Relaxed structures: Cd2Zn2STe3

In Cd2Zn2STe3, a fraction x of the Zn atoms was replaced by Mg. Every composition used one cell of 16 atoms with 4 of these sites, and the atoms and the lattice relaxed.

Cd2Zn2STe3 (Cm), relaxed in r2SCAN (VASP):
{"group": "Cm", "cell": {"a": 7.514, "b": 4.344, "c": 14.439, "beta": 90.02}, "sites": [["Cd", "2a", 0.0005, 0, 0.2225], ["Cd", "2a", 0.3334, 0, 0.4989], ["S", "2a", 0.4997, 0.5, 0.0469], ["Te", "2a", 0.3332, 0, 0.8243], ["Te", "2a", 0.3341, 0, 0.3051], ["Te", "2a", 0.4999, 0.5, 0.5812], ["Zn", "2a", 0.333, 0, 0.0074], ["Zn", "2a", 0.4995, 0.5, 0.7638]]}

Cd2Zn2STe3 (Cm), relaxed in PBEsol (VASP):
{"group": "Cm", "cell": {"a": 7.449, "b": 4.309, "c": 14.311, "beta": 90.0}, "sites": [["Cd", "2a", 0.0007, 0, 0.2222], ["Cd", "2a", 0.333, 0, 0.4986], ["S", "2a", 0.4998, 0.5, 0.0466], ["Te", "2a", 0.3334, 0, 0.8244], ["Te", "2a", 0.3343, 0, 0.3049], ["Te", "2a", 0.4994, 0.5, 0.5809], ["Zn", "2a", 0.3329, 0, 0.0084], ["Zn", "2a", 0.4999, 0.5, 0.764]]}

Cd4MgZn3S2Te6 (Cm), relaxed in PBEsol (VASP):
{"group": "Cm", "cell": {"a": 29.585, "b": 4.341, "c": 7.511, "beta": 104.67}, "sites": [["Cd", "2a", 0.2485, 0.5, 0.0808], ["Cd", "2a", 0.2524, 0, 0.5862], ["Cd", "2a", 0.3868, 0.5, 0.895], ["Cd", "2a", 0.3891, 0, 0.3814], ["Mg", "2a", 0.4916, 0, 0.8274], ["S", "2a", 0.4751, 0.5, 0.9883], ["S", "2a", 0.4768, 0, 0.4637], ["Te", "2a", 0.0888, 0, 0.4225], ["Te", "2a", 0.0896, 0.5, 0.923], ["Te", "2a", 0.2105, 0, 0.2138], ["Te", "2a", 0.2109, 0.5, 0.7071], ["Te", "2a", 0.3458, 0.5, 0.1838], ["Te", "2a", 0.3499, 0, 0.6802], ["Zn", "2a", 0.1187, 0.5, 0.6189], ["Zn", "2a", 0.1188, 0, 0.1187], ["Zn", "2a", 0.4966, 0.5, 0.3257]]}

Cd2MgZnSTe3 (Cm), relaxed in PBEsol (VASP):
{"group": "Cm", "cell": {"a": 29.751, "b": 4.374, "c": 7.591, "beta": 104.71}, "sites": [["Cd", "2a", 0.2493, 0.5, 0.0862], ["Cd", "2a", 0.2541, 0, 0.5824], ["Cd", "2a", 0.3854, 0.5, 0.8941], ["Cd", "2a", 0.3894, 0, 0.3808], ["Mg", "2a", 0.1197, 0.5, 0.6212], ["Mg", "2a", 0.4905, 0, 0.8285], ["S", "2a", 0.4735, 0.5, 0.986], ["S", "2a", 0.4765, 0, 0.4631], ["Te", "2a", 0.086, 0, 0.4095], ["Te", "2a", 0.0882, 0.5, 0.9331], ["Te", "2a", 0.2104, 0, 0.2136], ["Te", "2a", 0.2161, 0.5, 0.7132], ["Te", "2a", 0.3465, 0.5, 0.1858], ["Te", "2a", 0.3511, 0, 0.6792], ["Zn", "2a", 0.1185, 0, 0.1193], ["Zn", "2a", 0.4948, 0.5, 0.3204]]}

Cd4Mg3ZnS2Te6 (Cm), relaxed in PBEsol (VASP):
{"group": "Cm", "cell": {"a": 29.797, "b": 4.406, "c": 7.651, "beta": 104.86}, "sites": [["Cd", "2a", 0.2511, 0.5, 0.4133], ["Cd", "2a", 0.2517, 0, 0.9228], ["Cd", "2a", 0.3857, 0.5, 0.8855], ["Cd", "2a", 0.3873, 0, 0.3878], ["Mg", "2a", 0.1201, 0.5, 0.6197], ["Mg", "2a", 0.491, 0.5, 0.6595], ["Mg", "2a", 0.4915, 0, 0.156], ["S", "2a", 0.4735, 0.5, 0.9738], ["S", "2a", 0.475, 0, 0.4741], ["Te", "2a", 0.088, 0, 0.7664], ["Te", "2a", 0.0894, 0.5, 0.2449], ["Te", "2a", 0.2118, 0, 0.212], ["Te", "2a", 0.2166, 0.5, 0.7156], ["Te", "2a", 0.3487, 0.5, 0.5142], ["Te", "2a", 0.349, 0, 0.018], ["Zn", "2a", 0.1195, 0, 0.1196]]}

Cd2Mg2STe3 (Cm), relaxed in r2SCAN (VASP):
{"group": "Cm", "cell": {"a": 7.734, "b": 4.468, "c": 14.648, "beta": 90.0}, "sites": [["Cd", "2a", 0.0001, 0, 0.2273], ["Cd", "2a", 0.3333, 0, 0.4949], ["Mg", "2a", 0.0001, 0, 0.7602], ["Mg", "2a", 0.333, 0, 0.0181], ["S", "2a", 0.4997, 0.5, 0.0533], ["Te", "2a", 0.3336, 0, 0.8266], ["Te", "2a", 0.3336, 0, 0.3013], ["Te", "2a", 0.4999, 0.5, 0.5685]]}

Cd2Mg2STe3 (Cm), relaxed in PBEsol (VASP):
{"group": "Cm", "cell": {"a": 7.693, "b": 4.445, "c": 14.51, "beta": 90.0}, "sites": [["Cd", "2a", 0.0001, 0, 0.2274], ["Cd", "2a", 0.3334, 0, 0.4942], ["Mg", "2a", 0.3332, 0, 0.0204], ["Mg", "2a", 0.5, 0.5, 0.7598], ["S", "2a", 0.4998, 0.5, 0.0534], ["Te", "2a", 0.3334, 0, 0.8276], ["Te", "2a", 0.3335, 0, 0.3005], ["Te", "2a", 0.5, 0.5, 0.5667]]}
